Relaxed structures: MoH3F3

Hydrostatic pressure was applied to MoH3F3. The atoms and the lattice relaxed at each pressure.

MoH3F3 (R3m), unstable to distortion according to a learned potential, relaxed in HSE06+D3 (VASP):
{"group": "R3m", "cell": {"a": 6.446, "c": 4.835}, "sites": [["F", "9b", 0.1884, 0.3767, 0.0834], ["H", "9b", 0.1562, 0.0781, 0.8671], ["Mo", "3a", 0, 0, 0.1484]]}

MoH3F3 (R3m), unstable to distortion according to a learned potential, relaxed in rev-vdW-DF2 (VASP):
{"group": "R3m", "cell": {"a": 6.487, "c": 4.818}, "sites": [["F", "9b", 0.1896, 0.3792, 0.0847], ["H", "9b", 0.1642, 0.0821, 0.866], ["Mo", "3a", 0, 0, 0.1479]]}

MoH3F3 (R3m), unstable to distortion according to a learned potential, relaxed in r2SCAN+D3(BJ) (VASP):
{"group": "R3m", "cell": {"a": 6.439, "c": 4.814}, "sites": [["F", "9b", 0.1894, 0.3788, 0.0861], ["H", "9b", 0.1616, 0.0808, 0.8651], ["Mo", "3a", 0, 0, 0.1463]]}

MoH3F3 (R3m), unstable to distortion according to a learned potential, relaxed in r2SCAN+rVV10 (VASP):
{"group": "R3m", "cell": {"a": 6.432, "c": 4.806}, "sites": [["F", "9b", 0.1895, 0.379, 0.0869], ["H", "9b", 0.1624, 0.0812, 0.8643], ["Mo", "3a", 0, 0, 0.1463]]}

MoH3F3 (R3m), at 4 GPa, relaxed in HSE06+D3 (VASP):
{"group": "R3m", "cell": {"a": 6.378, "c": 4.747}, "sites": [["F", "9b", 0.1883, 0.3765, 0.0892], ["H", "9b", 0.1577, 0.0789, 0.8616], ["Mo", "3a", 0, 0, 0.1475]]}

MoH3F3 (R3m), at 4 GPa, relaxed in rev-vdW-DF2 (VASP):
{"group": "R3m", "cell": {"a": 6.41, "c": 4.742}, "sites": [["F", "9b", 0.1894, 0.3787, 0.0905], ["H", "9b", 0.1658, 0.0829, 0.8606], ["Mo", "3a", 0, 0, 0.1465]]}

MoH3F3 (R3m), at 4 GPa, relaxed in r2SCAN+D3(BJ) (VASP):
{"group": "R3m", "cell": {"a": 6.367, "c": 4.742}, "sites": [["F", "9b", 0.1893, 0.3787, 0.0914], ["H", "9b", 0.1632, 0.0816, 0.8602], ["Mo", "3a", 0, 0, 0.1451]]}

MoH3F3 (R3m), at 4 GPa, relaxed in r2SCAN+rVV10 (VASP):
{"group": "R3m", "cell": {"a": 6.363, "c": 4.735}, "sites": [["F", "9b", 0.1894, 0.3789, 0.0921], ["H", "9b", 0.1639, 0.0819, 0.8595], ["Mo", "3a", 0, 0, 0.1451]]}

MoH3F3 (R3m), at 8 GPa, relaxed in HSE06+D3 (VASP):
{"group": "R3m", "cell": {"a": 6.323, "c": 4.675}, "sites": [["F", "9b", 0.1883, 0.3767, 0.0935], ["H", "9b", 0.1591, 0.0796, 0.8575], ["Mo", "3a", 0, 0, 0.1472]]}

MoH3F3 (R3m), at 8 GPa, relaxed in rev-vdW-DF2 (VASP):
{"group": "R3m", "cell": {"a": 6.351, "c": 4.678}, "sites": [["F", "9b", 0.1893, 0.3786, 0.0948], ["H", "9b", 0.1671, 0.0835, 0.8566], ["Mo", "3a", 0, 0, 0.1459]]}

MoH3F3 (R3m), at 8 GPa, relaxed in r2SCAN+D3(BJ) (VASP):
{"group": "R3m", "cell": {"a": 6.309, "c": 4.684}, "sites": [["F", "9b", 0.1894, 0.3789, 0.0954], ["H", "9b", 0.1645, 0.0823, 0.8565], ["Mo", "3a", 0, 0, 0.1443]]}

MoH3F3 (R3m), at 8 GPa, relaxed in r2SCAN+rVV10 (VASP):
{"group": "R3m", "cell": {"a": 6.305, "c": 4.679}, "sites": [["F", "9b", 0.1896, 0.3791, 0.096], ["H", "9b", 0.1652, 0.0826, 0.8559], ["Mo", "3a", 0, 0, 0.1443]]}

MoH3F3 (R3m), at 12 GPa, relaxed in HSE06+D3 (VASP):
{"group": "R3m", "cell": {"a": 6.275, "c": 4.618}, "sites": [["F", "9b", 0.1885, 0.377, 0.0969], ["H", "9b", 0.1603, 0.0802, 0.8542], ["Mo", "3a", 0, 0, 0.1469]]}

MoH3F3 (R3m), at 12 GPa, relaxed in rev-vdW-DF2 (VASP):
{"group": "R3m", "cell": {"a": 6.297, "c": 4.627}, "sites": [["F", "9b", 0.1895, 0.3789, 0.0981], ["H", "9b", 0.1683, 0.0842, 0.8535], ["Mo", "3a", 0, 0, 0.1453]]}

MoH3F3 (R3m), at 12 GPa, relaxed in r2SCAN+D3(BJ) (VASP):
{"group": "R3m", "cell": {"a": 6.257, "c": 4.637}, "sites": [["F", "9b", 0.1896, 0.3792, 0.0986], ["H", "9b", 0.1657, 0.0828, 0.8535], ["Mo", "3a", 0, 0, 0.1437]]}

MoH3F3 (R3m), at 12 GPa, relaxed in r2SCAN+rVV10 (VASP):
{"group": "R3m", "cell": {"a": 6.253, "c": 4.635}, "sites": [["F", "9b", 0.1897, 0.3795, 0.0991], ["H", "9b", 0.1664, 0.0832, 0.8531], ["Mo", "3a", 0, 0, 0.1436]]}
